MgGa2 (Fd-3m)

The starting structure is a calculated one from the Alexandria database (agm001630827).

Structure relaxed by r2SCAN in the program VASP. Relaxed separately: PBEsol (VASP), the machine-learned potential PET-OMAD-S and MS-B86bl (VASP).

Computing times, on virtual CPUs of a shared Intel Xeon server
Method | k-points | One run
r2SCAN (VASP) | 8×8×8 | not given
r2SCAN (GPAW) | 8×8×8 | 1.8 min on 2 CPUs
PBEsol (VASP) | 8×8×8 | not given
r2SCAN+D3(BJ) (GPAW) | 8×8×8 | 1.7 min on 2 CPUs
MS-B86bl (VASP) | 8×8×8 | not given
HSE06 (VASP) | 6×6×6 | not given
MN12-SX (VASP) | 6×6×6 | not given
PET-OMAD-S | n/a | under 1 s on 1 CPU
One run is the wall time to compute the 6-atom cell from scratch, at fixed geometry with those k-points, plus any analysis of its bands, orbitals and charges, which differs between methods. HSE06 (VASP) takes its exact exchange from every second k-point along each axis. MN12-SX (VASP) takes its exact exchange from every second k-point along each axis.

MS-B86bl is a meta-GGA “made simple”, meant for molecules on metals. The density of states is a broadened average over interpolated bands, and can be 20% or more from the value at the Fermi level itself.

The crystal is cubic (Fd-3m). Its primitive cell in JSON:
{"lattice_angstrom": [[0.0, 3.803, 3.803], [3.803, 0.0, 3.803], [3.803, 3.803, 0.0]], "species": ["Mg", "Mg", "Ga", "Ga", "Ga", "Ga"], "fractional": [[0.75, 0.75, 0.75], [0.5, 0.5, 0.5], [0.125, 0.125, 0.125], [0.625, 0.125, 0.125], [0.125, 0.125, 0.625], [0.125, 0.625, 0.125]]}

Property | r2SCAN | PBEsol | PET-OMAD-S | MS-B86bl
Formation energy (eV/atom) | −0.037 | −0.083 | −0.081 | −0.107
Volume per atom (Å³) | 18.33 | 18.46 | 18.64 | 19.27
Bulk modulus (GPa) | n/a | 55 | 51 | n/a
Density of states at E_F (states/eV per atom) | 0.33 | 0.38 | n/a | 0.39

It has no band gap in r2SCAN, and the states at the Fermi level are mainly Ga p and Ga s. It has none in HSE06 or MN12-SX either.

At 0 K, PBEsol finds a vibration that is very soft or unstable.